Relaxed structures: RuCo3Si8

In RuCo3Si8, every Co atom was replaced by Ni or Ir. Each began in the structure of RuCo3Si8, and the atoms and the lattice relaxed within its symmetry.

RuIr3Si8 (C2/m), held on the lattice of RuCo3Si8, relaxed in PBEsol (VASP):
{"group": "C2/m", "cell": {"a": 12.617, "b": 3.779, "c": 6.646, "beta": 98.34}, "sites": [["Ir", "2a", 0, 0, 0], ["Ir", "4i", 0.2491, 0, 0.7497], ["Ru", "2d", 0, 0.5, 0.5], ["Si", "4i", 0.0611, 0, 0.6825], ["Si", "4i", 0.0625, 0.5, 0.1903], ["Si", "4i", 0.1848, 0.5, 0.5617], ["Si", "4i", 0.1871, 0, 0.0638]]}
